Relaxed structures: TiNb2MoN4

One point defect at a time was put into TiNb2MoN4: Mo vacancy; Nb-on-Mo antisite. The perfect cell has 32 atoms. Its lattice was held, and the atoms relaxed.

A neutral Mo vacancy in TiNb2MoN4 (P-3m1), 32-atom cell, relaxed in PBEsol (VASP):
{"group": "P3m1", "cell": {"a": 5.796, "c": 11.199}, "sites": [["Mo", "3d", 0.1807, 0.3613, 0.9992], ["N", "1a", 0, 0, 0.6189], ["N", "1a", 0, 0, 0.8787], ["N", "1b", "1/3", "2/3", 0.1303], ["N", "1b", "1/3", "2/3", 0.3807], ["N", "3d", 0.0102, 0.5051, 0.8744], ["N", "3d", 0.3198, 0.1599, 0.123], ["N", "3d", 0.3357, 0.1679, 0.3772], ["N", "3d", 0.5008, 0.0016, 0.6218], ["Nb", "1c", "2/3", "1/3", 0.2425], ["Nb", "1c", "2/3", "1/3", 0.7541], ["Nb", "3d", 0.1646, 0.3292, 0.2509], ["Nb", "3d", 0.1665, 0.333, 0.7483], ["Ti", "1c", "2/3", "1/3", 0.4988], ["Ti", "3d", 0.1671, 0.3341, 0.4994]]}

A neutral Nb-on-Mo antisite in TiNb2MoN4 (P-3m1), 32-atom cell, relaxed in PBEsol (VASP):
{"group": "P-3m1", "cell": {"a": 5.796, "c": 11.199}, "sites": [["Mo", "3e", 0, 0.5, 0], ["N", "2d", "1/3", "2/3", 0.6199], ["N", "2d", "1/3", "2/3", 0.8729], ["N", "6i", 0.1669, 0.3338, 0.3801], ["N", "6i", 0.1674, 0.3348, 0.1279], ["Nb", "1a", 0, 0, 0], ["Nb", "2c", 0, 0, 0.2538], ["Nb", "6i", 0.0005, 0.5003, 0.2535], ["Ti", "1b", 0, 0, 0.5], ["Ti", "3f", 0, 0.5, 0.5]]}
